Crystal record: ScZrN (P3m1)

The starting structure is a calculated one from the Alexandria database (agm001414604).

Method
Our DFT code relaxed the cell in PBEsol, with our DFT code's soft PAW datasets, plane waves to 420 eV, Gaussian smearing of 0.1 eV. A copy was also relaxed with the hybrid HSE06 (our DFT code).

Computing times, on virtual CPUs of a shared AMD EPYC server
Method | k-points | One run
PBEsol (our DFT code) | 15×15×8 | 27 s on 1 CPU
r2SCAN (our DFT code) | 15×15×8 | 46 s on 1 CPU
r2SCAN-L (VASP) | 15×15×8 | not given
HSE06 (our DFT code) | 12×12×7 | 43 s on 4 CPUs
RPA@r2SCAN (VASP) | n/a | not given
One run is the wall time to compute the 3-atom cell from scratch, at fixed geometry with those k-points, plus any analysis of its bands, orbitals and charges, which differs between methods. The RPA's time for a cell covers about twenty starts of its program, on the primitive cell and several k-meshes, which count as one run.

The plasma energy is the unscreened one, from the bands' slopes on the Fermi surface, which was sampled on a fine grid of its own, and not on the k-mesh. It is not the plasmon's energy, which is shifted by transitions between bands. Among metals that have been measured, Drude fits to optical data mostly come within 10% of such values for simple and noble metals. They are up to about 40% lower for transition metals and their compounds, and lower still for strongly correlated ones. The mean over directions is a root mean square. The resistivity is only the part that phonons cause in a perfect, ordered crystal, by the Boltzmann equation with harmonic phonons and no thermal expansion. In tests, half of 74 compounds measured 1.1 to 2 times r2SCAN's value, or 1.2 to 2.1 times PBEsol's, in part from their defects. A quarter measured more, carbides often several times as much, and a few about a third less than was computed. The mean over directions is the inverse of the mean conductivity, and is near a polycrystal's value. HSE06 tends to make a metal's bands too wide and its moments too large, so a GGA is often nearer to measurement.

Structure
The crystal is trigonal (P3m1). Its primitive cell in POSCAR format:
ScZrN
1.0
3.2167 0 0
-1.6083 2.7857 0
0 0 5.304
N Sc Zr
1 1 1
Direct
0.6667 0.3333 0.2251
0 0 0.0001
0.3333 0.6667 0.4614

Properties
Property | PBEsol | HSE06
Formation energy (eV/atom) | −1.334 | −1.308
Volume per atom (Å³) | 15.84 | 16.13
Resistivity from phonons at 300 K (mean over directions), in μΩ cm | 38.0 | n/a
Drude plasma energy (mean over directions), in eV | 2.83 | n/a

It has no band gap in PBEsol, and the states at the Fermi level are mainly Zr d and Sc d. It has none in HSE06 either.

Stability
At 0 K, PBEsol finds no imaginary vibration in a supercell of 150 atoms, though r2SCAN in our DFT code finds an imaginary vibration in a supercell of 150 atoms, which may only come from too few k-points. The RPA's numerical error is about 5 meV per atom in a crystal with a clear gap and 15 in one without, or at times three times that, so it doesn't resolve smaller differences. In RPA@r2SCAN (VASP), at the PBEsol geometry and so with some strain energy, this crystal's formation energy from the elements is −1.263 eV/atom.